Relaxed structures: FePdAs2Se2

Shear strain was applied to FePdAs2Se2 between [100] and [010]. The strain is the decrease of the right angle between them, in hundredths of a radian. Only the atoms relaxed in the strained cells.

FePdAs2Se2 (P21), +1.5% shear strain between [100] and [010], relaxed in PBEsol (VASP):
12
Lattice="-0.0564 -0.0004 5.8598 0.0438 5.8389 0 -5.8435 -0.0438 0.001" pbc="T T T"
Fe -1.445 2.887 0.015
As -3.587 3.649 0.607
Se -0.657 5.069 0.611
Se -3.76 0.625 2.119
As -0.82 2.251 2.133
Pd -4.413 2.905 2.906
Pd -1.466 0.009 2.955
Se -2.117 3.568 3.739
As -5.018 5.148 3.731
Se -5.182 2.124 5.245
As -2.283 0.749 5.258
Fe -4.389 5.786 5.844

FePdAs2Se2 (P21), +3% shear strain between [100] and [010], relaxed in PBEsol (VASP):
12
Lattice="-0.0564 -0.0008 5.8598 0.0876 5.8389 0 -5.8435 -0.0877 0.001" pbc="T T T"
Fe -1.423 2.875 0.015
As -3.561 3.617 0.61
Se -0.616 5.06 0.61
Se -3.76 0.591 2.117
As -0.8 2.24 2.135
Pd -4.392 2.87 2.906
Pd -1.466 -0.001 2.955
Se -2.094 3.557 3.738
As -4.975 5.115 3.733
Se -5.163 2.089 5.242
As -2.279 0.736 5.26
Fe -4.345 5.753 5.843

FePdAs2Se2 (P21), +4.5% shear strain between [100] and [010], relaxed in PBEsol (VASP):
12
Lattice="-0.0564 -0.0012 5.8598 0.1314 5.8389 0 -5.8435 -0.1315 0.001" pbc="T T T"
Fe -1.4 2.863 0.014
As -3.535 3.585 0.614
Se -0.576 5.052 0.609
Se -3.76 0.556 2.116
As -0.78 2.229 2.136
Pd -4.371 2.836 2.906
Pd -1.466 -0.011 2.954
Se -2.071 3.547 3.737
As -4.933 5.081 3.736
Se -5.143 2.055 5.239
As -2.274 0.724 5.261
Fe -4.3 5.721 5.843
